Monoclinic NaH2PO3Te from first principles

This crystal was modelled from KH2PO3S (Cm) by replacing S by Te, then replacing K by Na.

Method
VASP relaxed the cell in PBEsol, with PBE PAW potentials (H, O, Na_pv, P, Te), a 520 eV cutoff, Gaussian smearing of 0.02 eV. That geometry also served for the hybrid PBE0@PBE (GPAW). A copy was also relaxed with the machine-learned potential MACE-MPA-0.

Computing times, on virtual CPUs of a shared Intel Xeon server
Method | k-points | One run
PBEsol (VASP) | 5×5×4 | not given
r2SCAN (GPAW) | 5×5×4 | 3.4 min on 2 CPUs
PBE0@PBE (GPAW) | 3×3×2 | 52 s on 2 CPUs
MACE-MPA-0 | n/a | under 1 s on 1 CPU
One run is the wall time to compute the 8-atom cell from scratch, at fixed geometry with those k-points, plus any analysis of its bands, orbitals and charges, which differs between methods.

Spin-orbit coupling is left out of the properties listed below, though the crystal holds Te. The formation energy's elemental references include orthorhombic P.

Structure
data_NaH2PO3Te
_symmetry_space_group_name_H-M 'Cm'
_symmetry_Int_Tables_number 8
_cell_length_a 6.372
_cell_length_b 6.461
_cell_length_c 6.544
_cell_angle_alpha 90
_cell_angle_beta 116.81
_cell_angle_gamma 90
loop_
_atom_site_label
_atom_site_fract_x
_atom_site_fract_y
_atom_site_fract_z
H1 0.4642 0.3146 0.8054
O1 0.8952 0 0.8913
O2 0.0064 0.3113 0.7293
P1 0.6475 0 0.883
Te1 0.6703 0 0.2561
Na1 0.2117 0 0.3582

Properties
Property | Method and value
Band gap (eV) | PBEsol gives 2.85, PBE0@PBE gives 4.70
Formation energy (eV/atom) | PBEsol gives −1.391, MACE-MPA-0 gives −1.443
Volume per atom (Å³) | PBEsol gives 15.03, MACE-MPA-0 gives 16.44
Mean static permittivity | PBEsol gives 8.1
Bulk modulus (GPa) | PBEsol gives 22, MACE-MPA-0 gives 19
Harmonic-mean electron mass (m_e) | PBEsol gives 0.524

In PBEsol the gap is nearly direct; the valence edge is mainly Te p. Local-orbital PBEsol in the program CP2K has no result, as its relaxation didn't settle in 14 steps.

Stability
At 0 K, PBEsol finds no imaginary vibration at the zone centre.